Relaxed structures: CaLaAuGa

In CaLaAuGa, every Ca atom was replaced by Mg, Sr, Cd or Ba. Each began in the structure of CaLaAuGa, and the atoms and the lattice relaxed within its symmetry.

CaLaAuGa (F-43m), relaxed in MS-PBEl (VASP):
{"group": "F-43m", "cell": {"a": 7.425}, "sites": [["Au", "4c", 0.25, 0.25, 0.25], ["Ca", "4a", 0, 0, 0], ["Ga", "4d", 0.25, 0.25, 0.75], ["La", "4b", 0, 0, 0.5]]}

CaLaAuGa (F-43m), relaxed in SCAN (GPAW):
{"group": "F-43m", "cell": {"a": 7.379}, "sites": [["Au", "4c", 0.25, 0.25, 0.25], ["Ca", "4a", 0, 0, 0], ["Ga", "4d", 0.25, 0.25, 0.75], ["La", "4b", 0, 0, 0.5]]}

MgLaAuGa (F-43m), relaxed in PBEsol (our DFT code):
{"group": "F-43m", "cell": {"a": 7.065}, "sites": [["Au", "4c", 0.25, 0.25, 0.25], ["Ga", "4d", 0.25, 0.25, 0.75], ["La", "4b", 0, 0, 0.5], ["Mg", "4a", 0, 0, 0]]}

MgLaAuGa (F-43m), relaxed in LDA (VASP):
{"group": "F-43m", "cell": {"a": 6.996}, "sites": [["Au", "4c", 0.25, 0.25, 0.25], ["Ga", "4d", 0.25, 0.25, 0.75], ["La", "4b", 0, 0, 0.5], ["Mg", "4a", 0, 0, 0]]}

MgLaAuGa (F-43m), relaxed in MS-PBEl (VASP):
{"group": "F-43m", "cell": {"a": 7.128}, "sites": [["Au", "4c", 0.25, 0.25, 0.25], ["Ga", "4d", 0.25, 0.25, 0.75], ["La", "4b", 0, 0, 0.5], ["Mg", "4a", 0, 0, 0]]}

MgLaAuGa (F-43m), relaxed in SCAN (GPAW):
{"group": "F-43m", "cell": {"a": 7.105}, "sites": [["Au", "4c", 0.25, 0.25, 0.25], ["Ga", "4d", 0.25, 0.25, 0.75], ["La", "4b", 0, 0, 0.5], ["Mg", "4a", 0, 0, 0]]}

MgLaAuGa (F-43m), relaxed in HSE06 (our DFT code):
{"group": "F-43m", "cell": {"a": 7.152}, "sites": [["Au", "4c", 0.25, 0.25, 0.25], ["Ga", "4d", 0.25, 0.25, 0.75], ["La", "4b", 0, 0, 0.5], ["Mg", "4a", 0, 0, 0]]}

SrLaAuGa (F-43m), relaxed in PBEsol (our DFT code):
{"group": "F-43m", "cell": {"a": 7.498}, "sites": [["Au", "4c", 0.25, 0.25, 0.25], ["Ga", "4d", 0.25, 0.25, 0.75], ["La", "4b", 0, 0, 0.5], ["Sr", "4a", 0, 0, 0]]}

SrLaAuGa (F-43m), relaxed in LDA (VASP):
{"group": "F-43m", "cell": {"a": 7.415}, "sites": [["Au", "4c", 0.25, 0.25, 0.25], ["Ga", "4d", 0.25, 0.25, 0.75], ["La", "4b", 0, 0, 0.5], ["Sr", "4a", 0, 0, 0]]}

SrLaAuGa (F-43m), relaxed in MS-PBEl (VASP):
{"group": "F-43m", "cell": {"a": 7.616}, "sites": [["Au", "4c", 0.25, 0.25, 0.25], ["Ga", "4d", 0.25, 0.25, 0.75], ["La", "4b", 0, 0, 0.5], ["Sr", "4a", 0, 0, 0]]}

SrLaAuGa (F-43m), relaxed in SCAN (GPAW):
{"group": "F-43m", "cell": {"a": 7.559}, "sites": [["Au", "4c", 0.25, 0.25, 0.25], ["Ga", "4d", 0.25, 0.25, 0.75], ["La", "4b", 0, 0, 0.5], ["Sr", "4a", 0, 0, 0]]}

SrLaAuGa (F-43m), relaxed in HSE06 (our DFT code):
{"group": "F-43m", "cell": {"a": 7.639}, "sites": [["Au", "4c", 0.25, 0.25, 0.25], ["Ga", "4d", 0.25, 0.25, 0.75], ["La", "4b", 0, 0, 0.5], ["Sr", "4a", 0, 0, 0]]}

CdLaAuGa (F-43m), relaxed in PBEsol (our DFT code):
{"group": "F-43m", "cell": {"a": 7.047}, "sites": [["Au", "4c", 0.25, 0.25, 0.25], ["Cd", "4a", 0, 0, 0], ["Ga", "4d", 0.25, 0.25, 0.75], ["La", "4b", 0, 0, 0.5]]}

CdLaAuGa (F-43m), relaxed in LDA (VASP):
{"group": "F-43m", "cell": {"a": 6.981}, "sites": [["Au", "4c", 0.25, 0.25, 0.25], ["Cd", "4a", 0, 0, 0], ["Ga", "4d", 0.25, 0.25, 0.75], ["La", "4b", 0, 0, 0.5]]}

CdLaAuGa (F-43m), relaxed in MS-PBEl (VASP):
{"group": "F-43m", "cell": {"a": 7.115}, "sites": [["Au", "4c", 0.25, 0.25, 0.25], ["Cd", "4a", 0, 0, 0], ["Ga", "4d", 0.25, 0.25, 0.75], ["La", "4b", 0, 0, 0.5]]}

CdLaAuGa (F-43m), relaxed in SCAN (GPAW):
{"group": "F-43m", "cell": {"a": 7.106}, "sites": [["Au", "4c", 0.25, 0.25, 0.25], ["Cd", "4a", 0, 0, 0], ["Ga", "4d", 0.25, 0.25, 0.75], ["La", "4b", 0, 0, 0.5]]}

CdLaAuGa (F-43m), relaxed in HSE06 (our DFT code):
{"group": "F-43m", "cell": {"a": 7.152}, "sites": [["Au", "4c", 0.25, 0.25, 0.25], ["Cd", "4a", 0, 0, 0], ["Ga", "4d", 0.25, 0.25, 0.75], ["La", "4b", 0, 0, 0.5]]}

BaLaAuGa (F-43m), relaxed in PBEsol (our DFT code):
{"group": "F-43m", "cell": {"a": 7.658}, "sites": [["Au", "4c", 0.25, 0.25, 0.25], ["Ba", "4a", 0, 0, 0], ["Ga", "4d", 0.25, 0.25, 0.75], ["La", "4b", 0, 0, 0.5]]}

BaLaAuGa (F-43m), relaxed in LDA (VASP):
{"group": "F-43m", "cell": {"a": 7.572}, "sites": [["Au", "4c", 0.25, 0.25, 0.25], ["Ba", "4a", 0, 0, 0], ["Ga", "4d", 0.25, 0.25, 0.75], ["La", "4b", 0, 0, 0.5]]}

BaLaAuGa (F-43m), relaxed in MS-PBEl (VASP):
{"group": "F-43m", "cell": {"a": 7.781}, "sites": [["Au", "4c", 0.25, 0.25, 0.25], ["Ba", "4a", 0, 0, 0], ["Ga", "4d", 0.25, 0.25, 0.75], ["La", "4b", 0, 0, 0.5]]}

BaLaAuGa (F-43m), relaxed in SCAN (GPAW):
{"group": "F-43m", "cell": {"a": 7.762}, "sites": [["Au", "4c", 0.25, 0.25, 0.25], ["Ba", "4a", 0, 0, 0], ["Ga", "4d", 0.25, 0.25, 0.75], ["La", "4b", 0, 0, 0.5]]}

BaLaAuGa (F-43m), relaxed in HSE06 (our DFT code):
{"group": "F-43m", "cell": {"a": 7.812}, "sites": [["Au", "4c", 0.25, 0.25, 0.25], ["Ba", "4a", 0, 0, 0], ["Ga", "4d", 0.25, 0.25, 0.75], ["La", "4b", 0, 0, 0.5]]}

SrLaAuGa (F-43m), held on the lattice of CaLaAuGa, relaxed in r2SCAN (our DFT code):
{"group": "F-43m", "cell": {"a": 7.422}, "sites": [["Au", "4c", 0.25, 0.25, 0.25], ["Ga", "4d", 0.25, 0.25, 0.75], ["La", "4b", 0, 0, 0.5], ["Sr", "4a", 0, 0, 0]]}

SrLaAuGa (F-43m), held on the lattice of CaLaAuGa, relaxed in PBEsol (our DFT code):
{"group": "F-43m", "cell": {"a": 7.328}, "sites": [["Au", "4c", 0.25, 0.25, 0.25], ["Ga", "4d", 0.25, 0.25, 0.75], ["La", "4b", 0, 0, 0.5], ["Sr", "4a", 0, 0, 0]]}

SrLaAuGa (F-43m), held on the lattice of CaLaAuGa, relaxed in LDA (VASP):
{"group": "F-43m", "cell": {"a": 7.243}, "sites": [["Au", "4c", 0.25, 0.25, 0.25], ["Ga", "4d", 0.25, 0.25, 0.75], ["La", "4b", 0, 0, 0.5], ["Sr", "4a", 0, 0, 0]]}

SrLaAuGa (F-43m), held on the lattice of CaLaAuGa, relaxed in MS-PBEl (VASP):
{"group": "F-43m", "cell": {"a": 7.425}, "sites": [["Au", "4c", 0.25, 0.25, 0.25], ["Ga", "4d", 0.25, 0.25, 0.75], ["La", "4b", 0, 0, 0.5], ["Sr", "4a", 0, 0, 0]]}

SrLaAuGa (F-43m), held on the lattice of CaLaAuGa, relaxed in SCAN (GPAW):
{"group": "F-43m", "cell": {"a": 7.379}, "sites": [["Au", "4c", 0.25, 0.25, 0.25], ["Ga", "4d", 0.25, 0.25, 0.75], ["La", "4b", 0, 0, 0.5], ["Sr", "4a", 0, 0, 0]]}

SrLaAuGa (F-43m), held on the lattice of CaLaAuGa, relaxed in HSE06 (our DFT code):
{"group": "F-43m", "cell": {"a": 7.458}, "sites": [["Au", "4c", 0.25, 0.25, 0.25], ["Ga", "4d", 0.25, 0.25, 0.75], ["La", "4b", 0, 0, 0.5], ["Sr", "4a", 0, 0, 0]]}
